LuMnSi (Pnma)

The starting structure is Materials Project mp-19967.

Method
VASP relaxed the atoms and the lattice in PBE, with PBE PAW potentials (Si, Mn_pv, Lu_3), a 520 eV cutoff, Gaussian smearing of 0.1 eV and 4×7×4 k-points along the computed cell's own vectors. The spins are collinear and spin–orbit coupling is left out, so no moment has an orbital part. An atom's moment is the part within a sphere round it, so the atoms' moments needn't add up to the cell's. In a test, such moments on V to Ni lay typically 0.2 to 0.4 μB from measured ordered moments. In a test, a search of spin orders like the one below ended with antiparallel spins for three in four known antiferromagnets, and with parallel ones for seven in eight ferromagnets.

Computing times, on virtual CPUs of a shared Intel Xeon server
Method | k-points | Work | Runs | Total CPU time
PBE (VASP) | 4×7×4 | 1 cell of 12 atoms, relaxed | 10 | 5.4 h
A total includes any relaxation, mostly from another method's geometry, and further runs for band edges, spin states, other properties or references, whose cells and meshes can differ.

The PBE formation energy is against the pure elements, each relaxed by the same method, and has no fitted corrections. In a test on known compounds, such values lay typically 0.05 eV per atom from measured enthalpies, and over 0.18 in one case of ten. It doesn't show whether the crystal is stable against other compounds.

Results
Property | Method and value
Net spin moment of the 12-atom cell | PBE gives 0.00 μB
Formation energy | PBE gives −0.561 eV/atom
Volume | PBE gives 17.37 Å³ per atom

In PBE the state given has antiparallel spins that cancel, and no gap or one of under 0.1 eV. Its spins started with sizes of 4 μB on Mn. The crystal was first relaxed from a start with parallel spins, and two other patterns of signs were then tried at that geometry. The lower lay 52 meV per atom of Mn below the first state, so it was relaxed in its turn and is the one given. The first had parallel spins, with a net moment of 8.35 μB for this cell. An order that wasn't tried may lie lower. The relaxation kept the symmetry of the atoms and their starting spins. Any distortions of under 0.02 Å were then averaged out.

Structure
The crystal is orthorhombic (Pnma). Its 12-atom cell in fractional coordinates:
a, b, c = 6.792, 4.027, 7.622 Å; α, β, γ = 90°, 90°, 90°
Si 0.7831 0.25 0.1136
Si 0.2169 0.75 0.8864
Si 0.2831 0.25 0.3864
Si 0.7169 0.75 0.6136
Mn 0.8544 0.75 0.9371
Mn 0.1456 0.25 0.0629
Mn 0.3544 0.75 0.5629
Mn 0.6456 0.25 0.4371
Lu 0.5148 0.25 0.8143
Lu 0.4852 0.75 0.1857
Lu 0.0148 0.25 0.6857
Lu 0.9852 0.75 0.3143

Spin moments in μB, in the same order of atoms:
PBE: 0.00 0.00 0.00 0.00 2.79 −2.79 2.79 −2.79 −0.05 0.05 −0.05 0.05

Experiment
The measured lattice constant a is 6.82 Å (Ijjaali et al., 1999), while PBE gives 6.792 Å. The measured lattice constant b is 3.962 Å (Ijjaali et al., 1999), while PBE gives 4.027 Å. The measured lattice constant c is 7.839 Å (Ijjaali et al., 1999), while PBE gives 7.622 Å. The measured ordered moment of Mn is 2.18 μB at 2 K (Venturini et al., 1997; one of 2 reports; it includes the orbital moment), while PBE gives 2.79 μB.